Computed properties of In2Ga2Al2AsN5 (C2)

In2Ga2Al2AsN5 was derived from InGaAlN3 (Pmm2; itself made from GaN by substitution) by replacing 16.7% of the N by P in an ordered pattern, then replacing P by As.

How was it computed?
VASP relaxed the cell in r2SCAN, with PBE PAW potentials (N, Al, Ga_d, As, In_d), a 520 eV cutoff, Gaussian smearing of 0.1 eV. A copy was also relaxed with PBEsol (VASP) and the machine-learned potential PET-MAD-S 1.6.

Computing times, on virtual CPUs of a shared AMD EPYC server
Method | k-points | One run
r2SCAN (VASP) | 6×6×6 | 22 min on 16 CPUs
PBEsol (VASP) | 6×6×6 | 5.6 min on 16 CPUs
PET-MAD-S 1.6 | n/a | under 1 s on 1 CPU
One run is the wall time to compute the 24-atom cell from scratch, at fixed geometry with those k-points, plus any analysis of its bands, orbitals and charges, which differs between methods.

Where are the atoms?
The crystal is monoclinic, C2 (No. 5), with a = 6.803 Å, b = 28.710 Å, c = 4.820 Å, β = 134.8°. Its sites are N 2a (0, 0.2834, 0), 2a (0, 0.7856, 0), 2b (0, 0.3650, 1/2), 2a (0, 0.4674, 0), 2a (0, 0.9693, 0), 2b (0, 0.0339, 1/2), 2b (0, 0.5321, 1/2), 2a (0, 0.1380, 0), 2b (0, 0.2126, 1/2), 2b (0, 0.7109, 1/2); As 2b (0, 0.8677, 1/2), 2a (0, 0.6332, 0); Al 4c (0.250, 0.0008, 0.510), 4c (0.217, 0.1780, 0.437); Ga 4c (0.263, 0.2483, 0.012), 4c (0.219, 0.3219, 0.495); In 4c (0.275, 0.9217, 0.054), 4c (0.224, 0.0798, 0.004).

What does the calculation predict?
Property | r2SCAN | PBEsol | PET-MAD-S 1.6
Band gap (eV) | 0.19 | 0.00 | n/a
Formation energy (eV/atom) | −0.559 | −0.461 | −0.545
Volume per atom (Å³) | 13.91 | 13.86 | 13.88
Bulk modulus (GPa) | n/a | n/a | 147

What is known of its stability?
At 0 K, PET-MAD-S 1.6 finds no imaginary vibration at the zone centre.